Relaxed structures: B5N3As2

In B5N3As2, every B atom was replaced by Al or Ga. Each began in the structure of B5N3As2, and the atoms and the lattice relaxed within its symmetry.

B5N3As2 (Cm), relaxed in SOGGA (VASP):
{"group": "Cm", "cell": {"a": 9.475, "b": 2.874, "c": 7.157, "beta": 119.07}, "sites": [["As", "2a", 0.1035, 0.5, 0.651], ["As", "2a", 0.293, 0.5, 0.4465], ["B", "2a", 0.0083, 0, 0.0053], ["B", "2a", 0.0564, 0.5, 0.3378], ["B", "2a", 0.2365, 0, 0.8459], ["B", "2a", 0.3001, 0.5, 0.1641], ["B", "2a", 0.3991, 0, 0.658], ["N", "2a", 0.2045, 0, 0.0474], ["N", "2a", 0.4175, 0, 0.8845], ["N", "2a", 0.4811, 0.5, 0.2095]]}

Al5N3As2 (Cm), relaxed in PBEsol (VASP):
{"group": "Cm", "cell": {"a": 11.232, "b": 3.41, "c": 8.618, "beta": 119.69}, "sites": [["Al", "2a", 0.0146, 0, 0.0086], ["Al", "2a", 0.0511, 0.5, 0.3337], ["Al", "2a", 0.239, 0, 0.8518], ["Al", "2a", 0.2931, 0.5, 0.1614], ["Al", "2a", 0.3983, 0, 0.658], ["As", "2a", 0.1059, 0.5, 0.6478], ["As", "2a", 0.2912, 0.5, 0.4385], ["N", "2a", 0.2042, 0, 0.0499], ["N", "2a", 0.4249, 0, 0.8932], ["N", "2a", 0.4778, 0.5, 0.2071]]}

Al5N3As2 (Cm), relaxed in SOGGA (VASP):
{"group": "Cm", "cell": {"a": 11.185, "b": 3.389, "c": 8.627, "beta": 119.5}, "sites": [["Al", "2a", 0.0147, 0, 0.0088], ["Al", "2a", 0.0508, 0.5, 0.3331], ["Al", "2a", 0.2391, 0, 0.8526], ["Al", "2a", 0.2929, 0.5, 0.1608], ["Al", "2a", 0.398, 0, 0.6594], ["As", "2a", 0.1056, 0.5, 0.6466], ["As", "2a", 0.2919, 0.5, 0.4381], ["N", "2a", 0.2039, 0, 0.0498], ["N", "2a", 0.4251, 0, 0.8939], ["N", "2a", 0.4781, 0.5, 0.2069]]}

Ga5N3As2 (Cm), relaxed in r2SCAN (VASP):
{"group": "Cm", "cell": {"a": 11.542, "b": 3.517, "c": 8.672, "beta": 120.04}, "sites": [["As", "2a", 0.1046, 0.5, 0.6511], ["As", "2a", 0.2909, 0.5, 0.4424], ["Ga", "2a", 0.0128, 0, 0.0057], ["Ga", "2a", 0.0593, 0.5, 0.344], ["Ga", "2a", 0.2327, 0, 0.8411], ["Ga", "2a", 0.2959, 0.5, 0.1683], ["Ga", "2a", 0.3989, 0, 0.6485], ["N", "2a", 0.2036, 0, 0.0496], ["N", "2a", 0.4207, 0, 0.8871], ["N", "2a", 0.4808, 0.5, 0.2122]]}

Ga5N3As2 (Cm), relaxed in PBEsol (VASP):
{"group": "Cm", "cell": {"a": 11.502, "b": 3.494, "c": 8.683, "beta": 119.73}, "sites": [["As", "2a", 0.104, 0.5, 0.6491], ["As", "2a", 0.2914, 0.5, 0.4426], ["Ga", "2a", 0.013, 0, 0.006], ["Ga", "2a", 0.0583, 0.5, 0.342], ["Ga", "2a", 0.2333, 0, 0.8424], ["Ga", "2a", 0.2959, 0.5, 0.1674], ["Ga", "2a", 0.3991, 0, 0.6513], ["N", "2a", 0.2033, 0, 0.0494], ["N", "2a", 0.4209, 0, 0.8883], ["N", "2a", 0.4808, 0.5, 0.2116]]}

Ga5N3As2 (Cm), relaxed in SOGGA (VASP):
{"group": "Cm", "cell": {"a": 11.46, "b": 3.482, "c": 8.659, "beta": 119.77}, "sites": [["As", "2a", 0.1039, 0.5, 0.6485], ["As", "2a", 0.2915, 0.5, 0.4425], ["Ga", "2a", 0.0133, 0, 0.0062], ["Ga", "2a", 0.0578, 0.5, 0.3413], ["Ga", "2a", 0.2336, 0, 0.8428], ["Ga", "2a", 0.2956, 0.5, 0.1669], ["Ga", "2a", 0.399, 0, 0.652], ["N", "2a", 0.2032, 0, 0.0494], ["N", "2a", 0.4214, 0, 0.8892], ["N", "2a", 0.4806, 0.5, 0.2112]]}
